Computed properties of SmAlH6 (R-3m)

This crystal was built from PrAlH6 (R-3m) by replacing Pr by Sm.

How was it computed?
We optimised the atoms and lattice with plane-wave PBEsol in VASP, keeping the symmetry. For comparison we relaxed it with the machine-learned potential PET-OMat-S and r2SCAN (VASP).

Computing times, on virtual CPUs of a shared Intel Xeon server
Method | k-points | One run
PBEsol (VASP) | 9×9×9 | 2.6 min on 1 CPU
r2SCAN (VASP) | 9×9×9 | 3.8 min on 4 CPUs
TASK (VASP) | 9×9×9 | 37 min on 1 CPU
PET-OMat-S | n/a | under 1 s on 1 CPU
One run is the wall time to compute the 8-atom cell from scratch, at fixed geometry with those k-points, plus any analysis of its bands, orbitals and charges, which differs between methods.

PBEsol: Without U the 4f levels lie too near the Fermi level. r2SCAN: Without U the 4f levels lie too near the Fermi level. Bulk SmAlH6 was computed with parallel spins. At its relaxed geometry under PBEsol, the lower of two antiparallel starts ends about 15 meV per magnetic atom higher, and no other order was tried.

Where are the atoms?
The crystal is trigonal (R-3m). Its primitive cell in extended XYZ format, in Å:
8
Lattice="3.1188 1.8006 2.0153 -3.1188 1.8006 2.0153 0 -3.6013 2.0153" pbc="T T T"
H 1.141 -0.659 4.145
H -1.141 0.659 1.9
H 0 1.317 4.145
H 0 -1.317 1.9
H -1.141 -0.659 4.145
H 1.141 0.659 1.9
Al 0 0 3.023
Sm 0 0 0

What is known of its stability?
At 0 K, PET-OMat-S finds it unstable, with imaginary vibration at the zone centre (down to 153i cm⁻¹).

What does the calculation predict?
Property | Method and value
Formation energy (eV/atom) | PBEsol gives −0.296, PET-OMat-S gives −0.314, r2SCAN gives −0.323
Spin moment per atom (μB) | PBEsol gives 0.63, r2SCAN gives 0.62
Volume per atom (Å³) | PBEsol gives 8.49, PET-OMat-S gives 8.95, r2SCAN gives 8.90
Bulk modulus (GPa) | PET-OMat-S gives 72

It has no band gap in PBEsol, and the states at the Fermi level are mainly Sm f. The hybrid HSE06 in the program VASP has no result, as it failed a test of convergence. The hybrid sX-LDA in the program VASP has no result, as it failed a test of convergence.